Relaxed structures: Sr3Ti2SnO9

In Sr3Ti2SnO9, one O atom in 18 (site 1 of 4) was replaced by N, F or P. All runs used one cell of 30 atoms, in which the atoms and the lattice relaxed.

N substituting for O (site 1 of 4) in Sr3Ti2SnO9 (P4/mmm), 1 in 18, spin-polarized, relaxed in PBE (Quantum ESPRESSO):
30
Lattice="-4.0099 4.0099 0 -4.0099 -4.0099 0 4.0099 0 12.005" pbc="T T T"
O -4.003 -2.005 0.036
Sn -2.005 -2.005 0.01
O -6.015 0.006 0.036
O -2.005 -0.006 0.036
O -4.016 2.005 0.036
Sn -2.005 2.005 0.006
O -2.005 -2.005 2.109
Sr -4.01 0 2.104
Sr 0 0 2.104
O -2.005 2.005 2.097
O -4.017 -2.005 4.049
Ti -2.005 -2.005 4.045
O -6.015 -0.007 4.049
O -2.005 0.007 4.049
O -4.002 2.005 4.049
Ti -2.005 2.005 4.026
O -2.005 -2.005 5.968
Sr -4.01 0 5.979
Sr 0 0 5.979
O -2.005 2.005 6.013
O 0.003 -2.005 7.943
O -2.005 0.003 7.943
O 2.005 -0.003 7.943
O -0.003 2.005 7.943
Ti -2.005 -2.005 7.958
Ti -2.005 2.005 7.951
N -2.005 -2.005 9.9
Sr -4.01 0 9.893
Sr 0 0 9.893
O -2.005 2.005 9.909

F substituting for O (site 1 of 4) in Sr3Ti2SnO9 (P4/mmm), 1 in 18, spin-polarized, relaxed in PBE (Quantum ESPRESSO):
30
Lattice="-3.9925 3.9925 0 -3.9925 -3.9925 0 3.9925 0 12.1898" pbc="T T T"
Sn -1.996 1.996 0.148
O -1.996 -1.996 2.082
O -1.996 1.996 2.158
Sr -3.993 0 2.318
Sr 0 0 2.318
O -3.988 -1.996 4.116
Ti -1.996 -1.996 4.101
O -5.989 0.004 4.116
O -1.996 -0.004 4.116
O -3.997 1.996 4.116
Ti -1.996 1.996 4.213
O -1.996 -1.996 6.075
O -1.996 1.996 6.114
Sr -3.993 0 6.151
Sr 0 0 6.151
Ti -1.996 -1.996 7.93
O -0.019 -1.996 8.089
O -1.996 -0.019 8.089
O 1.996 0.019 8.089
Ti -1.996 1.996 8.139
O 0.019 1.996 8.089
O -1.996 1.996 10.044
F -1.996 -1.996 10.057
Sr -3.993 0 10.084
Sr 0 0 10.084
O -0.018 -1.996 12.015
O -1.996 -0.018 12.015
O 1.996 0.018 12.015
O 0.018 1.996 12.015
Sn -1.996 1.996 12.183

P substituting for O (site 1 of 4) in Sr3Ti2SnO9 (P4/mmm), 1 in 18, spin-polarized, relaxed in PBE (Quantum ESPRESSO):
30
Lattice="-3.8718 3.8718 0 -3.8718 -3.8718 0 3.8718 0 14.7595" pbc="T T T"
Sn -1.936 1.936 0.063
O -3.845 -1.936 0.686
O -5.808 0.026 0.686
O -1.936 -0.026 0.686
O -3.898 1.936 0.686
Sr -3.872 0 2.337
Sr 0 0 2.337
O -1.936 -1.936 3.036
O -1.936 1.936 2.998
Ti -1.936 -1.936 4.781
Ti -1.936 1.936 4.768
O -3.876 -1.936 5.195
O -5.808 -0.005 5.195
O -1.936 0.005 5.195
O -3.867 1.936 5.195
Sr -3.872 0 6.808
Sr 0 0 6.808
O -1.936 -1.936 7.493
O -1.936 1.936 7.457
Ti -1.936 1.936 9.212
Ti -1.936 -1.936 9.253
O 0.011 -1.936 9.672
O -1.936 0.011 9.672
O 1.936 -0.011 9.672
O -0.011 1.936 9.672
Sr -3.872 0 11.332
Sr 0 0 11.332
P -1.936 -1.936 12.402
O -1.936 1.936 12.613
Sn -1.936 1.936 14.632
